Computed properties of Ir3Te2Se4 (Cm)

This crystal was built from IrTe2 (C2/m) by replacing 66.7% of the Te by Se in an ordered pattern.

We optimised the atoms and lattice with plane-wave r2SCAN in VASP, keeping the symmetry. For comparison we relaxed it with PBEsol (GPAW) and the machine-learned potential PET-MAD-S 1.6.

Computing times, on virtual CPUs of a shared Intel Xeon server
Method | k-points | One run
r2SCAN (VASP) | 7×6×7 | not given
r2SCAN (GPAW) | 7×6×7 | 7.9 min on 8 CPUs
PBEsol (GPAW) | 7×6×7 | 2.5 min on 8 CPUs
rSCAN (GPAW) | 7×6×7 | 9 min on 8 CPUs
PET-MAD-S 1.6 | n/a | under 1 s on 1 CPU
One run is the wall time to compute the 9-atom cell from scratch, at fixed geometry with those k-points, plus any analysis of its bands, orbitals and charges, which differs between methods.

The density of states is a broadened average over interpolated bands, and can be 20% or more from the value at the Fermi level itself.

Formation energy (eV/atom): r2SCAN gives −0.387, PBEsol gives −0.340, PET-MAD-S 1.6 gives −0.381
Volume per atom (Å³): r2SCAN gives 21.05, PBEsol gives 20.41, PET-MAD-S 1.6 gives 21.15
Bulk modulus (GPa): PET-MAD-S 1.6 gives 95
Density of states within 0.4 eV of E_F (states/eV per atom): r2SCAN gives 0.22, PBEsol gives 0.23

It has no band gap in r2SCAN, and the states at the Fermi level are mainly Ir d and Se p.

At 0 K, PET-MAD-S 1.6 finds no imaginary vibration in a supercell of 72 atoms. Its r2SCAN energy of mixing from IrTe2 and IrSe2 in the C2/m structure is −4 meV/atom.

The crystal is monoclinic (Cm). Its primitive cell in JSON:
{"lattice_angstrom": [[0.0, 3.8547, 0.0], [-0.09, 0.0, 5.145], [9.5563, -1.9274, -0.1054]], "species": ["Se", "Se", "Se", "Se", "Te", "Te", "Ir", "Ir", "Ir"], "fractional": [[0.1208, 0.7068, 0.2416], [0.8801, 0.2852, 0.7602], [0.5446, 0.2034, 0.0892], [0.778, 0.782, 0.556], [0.218, 0.2643, 0.436], [0.4566, 0.7714, 0.9132], [0.0028, 0.484, 0.0055], [0.6589, 0.9925, 0.3177], [0.3404, 0.0104, 0.6807]]}